Relaxed structures: W2Co2BAs

Films of W2Co2BAs with (100) faces were cut to different thicknesses. Each has the bulk's composition, and bare surfaces. Indices refer to the conventional cell of the ordered crystal (Pmn21). The in-plane lattice was held at the bulk's, and all atoms relaxed.

The (100) surface of W2Co2BAs (Pmn21), 3.4 Å film, relaxed in PBEsol (VASP):
12
Lattice="6.0177 0 0 0 6.7754 0 0 0 14.7109" pbc="T T F"
As 5.955 2.512 5.906
Co 3.574 2.928 6.606
Co 0.687 0.33 6.729
B 2.874 0.849 6.758
W 4.366 5.689 6.831
W 1.268 4.63 6.869
W 4.75 1.242 7.842
W 1.652 2.301 7.88
Co 5.331 3.718 7.982
B 3.143 4.237 7.953
Co 2.443 6.316 8.105
As 0.063 5.899 8.805

The (100) surface of W2Co2BAs (Pmn21), 5.1 Å film, relaxed in PBEsol (VASP):
18
Lattice="6.0177 0 0 0 6.7754 0 0 0 16.4218" pbc="T T F"
As 5.918 2.653 6.101
Co 0.987 0.518 6.364
Co 3.538 2.816 6.514
B 2.924 0.89 6.673
W 1.576 4.518 6.831
W 3.963 5.499 6.859
W 4.527 1.348 8.211
W 1.538 2.186 8.211
Co 5.344 3.747 8.211
B 3.283 3.791 8.211
As 0.057 6.124 8.211
Co 2.281 6.606 8.211
W 1.576 4.518 9.591
W 3.963 5.499 9.563
B 2.924 0.89 9.749
Co 3.538 2.816 9.908
Co 0.987 0.518 10.058
As 5.918 2.653 10.32

The (100) surface of W2Co2BAs (Pmn21), 6.8 Å film, relaxed in PBEsol (VASP):
24
Lattice="6.0177 0 0 0 6.7754 0 0 0 18.1328" pbc="T T F"
As 5.976 2.495 6.22
Co 1.234 0.442 6.355
Co 3.613 2.894 6.617
W 1.598 4.468 6.72
W 3.906 5.56 6.707
B 3.065 0.923 6.752
As 0.098 6.026 7.98
W 1.775 2.207 8.236
Co 5.311 3.806 8.153
B 3.18 4.164 8.245
W 4.611 1.228 8.28
Co 2.396 6.44 8.328
Co 3.621 3.052 9.805
B 2.838 0.776 9.888
W 1.407 4.616 9.853
W 4.243 5.595 9.897
Co 0.707 0.418 9.979
As 5.92 2.639 10.153
W 4.419 1.08 11.413
W 2.111 2.173 11.425
B 2.953 4.311 11.381
Co 2.405 6.282 11.516
Co 4.784 3.829 11.778
As 0.042 5.883 11.913
